Magnetic moments of EuNb6Sn4Ge (R-3m)

The starting structure is that of ErNb6Sn5 (R-3m), with Er replaced by Eu, and the Sn on one of its sites replaced by Ge.

Method
VASP relaxed the atoms and the lattice in PBE+U, with PBE PAW potentials (Ge_d, Nb_pv, Sn_d, Eu), a 520 eV cutoff, Gaussian smearing of 0.1 eV, U = 6 eV on Eu f and 5×5×5 k-points along the computed cell's own vectors. The spins are collinear and spin–orbit coupling is left out, so no moment has an orbital part. An atom's moment is the part within a sphere round it, so the atoms' moments needn't add up to the cell's. In a test, a search of spin orders like the one below ended with antiparallel spins for three in four known antiferromagnets, and with parallel ones for seven in eight ferromagnets.

Computing times, on virtual CPUs of a shared server
Method | k-points | Work | Runs | Total CPU time
PBE+U (VASP) | 5×5×5 | 1 cell of 24 atoms, relaxed | 4 | 48 h
A total includes any relaxation, mostly from another method's geometry, and further runs for band edges, spin states, other properties or references, whose cells and meshes can differ.

The PBE+U formation energy is against the pure elements, each relaxed by the same method, and has no fitted corrections. In a test on known compounds, such values lay typically 0.05 eV per atom from measured enthalpies, and over 0.18 in one case of ten. It doesn't show whether the crystal is stable against other compounds.

Structure
The crystal is trigonal (R-3m). Its 24-atom cell in fractional coordinates:
a, b, c = 5.785, 5.785, 17.998 Å; α, β, γ = 90°, 99.25°, 60°
Ge 0.9228 0.0386 0.8843
Ge 0.0772 0.9614 0.1157
Nb 0.7858 0.3655 0.4203
Nb 0.7858 0.8488 0.4203
Nb 0.2691 0.3655 0.4203
Nb 0.2142 0.1512 0.5797
Nb 0.2142 0.6345 0.5797
Nb 0.7309 0.6345 0.5797
Nb 0.908 0.546 0.8623
Nb 0.4083 0.546 0.8623
Nb 0.4083 0.0457 0.8623
Nb 0.092 0.454 0.1377
Nb 0.5917 0.9543 0.1377
Nb 0.5917 0.454 0.1377
Sn 0.7025 0.1488 0.5537
Sn 0.2975 0.8512 0.4463
Sn 0.3333 0.3333 0
Sn 0.6667 0.6667 0
Sn 0.5199 0.24 0.2799
Sn 0.4801 0.76 0.7201
Sn 0.852 0.574 0.2781
Sn 0.148 0.426 0.7219
Eu 0.8145 0.0928 0.7217
Eu 0.1855 0.9072 0.2783

Spin moments in μB, in the same order of atoms:
PBE+U: 0.02 0.02 −0.04 −0.04 −0.04 −0.04 −0.04 −0.04 −0.02 −0.02 −0.02 −0.02 −0.02 −0.02 0.00 0.00 0.00 0.00 0.00 0.00 0.00 0.00 6.69 6.69

Results
Property | Method and value
Net spin moment of the 24-atom cell | PBE+U gives 13.87 μB
Formation energy | PBE+U gives −0.236 eV/atom
Volume | PBE+U gives 21.36 Å³ per atom

In PBE+U the state given has parallel spins, and no gap or one of under 0.1 eV. Its spins started with sizes of 7 μB on Eu. The crystal was first relaxed from a start with parallel spins, and one other pattern of signs was then tried at that geometry. The first state is the one given. The other had antiparallel spins that cancel, and lay within 1 meV per atom of Eu of it, above or below. So small a difference leaves the true order open. The relaxation kept the symmetry of the atoms and their starting spins. Any distortions of under 0.02 Å were then averaged out.